Ag2Cu2Al3 (I4mm)

The starting structure is that of Ti3Cu4 (I4/mmm), with Ti replaced by Al and half of the Cu replaced by Ag in one ordered arrangement.

The geometry is from r2SCAN (VASP, 500 eV cutoff) under symmetry constraints. Values from the machine-learned potential SevenNet-l3i5 follow a separate relaxation.

Computing times, on virtual CPUs of a shared AMD EPYC server
Method | k-points | One run
r2SCAN (VASP) | 12×12×12 | 2.9 min on 8 CPUs
SevenNet-l3i5 | n/a | under 1 s on 1 CPU
One run is the wall time to compute the 7-atom cell from scratch, at fixed geometry with those k-points, plus any analysis of its bands, orbitals and charges, which differs between methods.

A machine-learned potential finds that this structure, once disturbed, distorts and gains at least 12 meV per atom. The density of states is a broadened average over interpolated bands, and can be 20% or more from the value at the Fermi level itself.

The crystal is tetragonal (I4mm). Its primitive cell in JSON:
{"lattice_angstrom": [[-3.1754, 0.0, 0.0], [0.0, -3.1754, 0.0], [-1.5877, 1.5877, 10.0987]], "species": ["Al", "Al", "Al", "Cu", "Cu", "Ag", "Ag"], "fractional": [[0.7004, 0.2996, 0.5992], [0.2791, 0.7209, 0.4418], [0.0134, 0.9866, 0.9731], [0.5769, 0.4231, 0.8462], [0.1427, 0.8573, 0.7145], [0.4384, 0.5616, 0.1231], [0.849, 0.151, 0.3019]]}

Property | r2SCAN | SevenNet-l3i5
Formation energy (eV/atom) | −0.087 | −0.118
Volume per atom (Å³) | 14.55 | 15.23
Density of states at E_F (states/eV per atom) | 0.19 | n/a

It has no band gap in r2SCAN. The force field EAM has no result, as it relaxes the parent to another structure.

At 0 K, SevenNet-l3i5 finds almost no stiffness against one strain.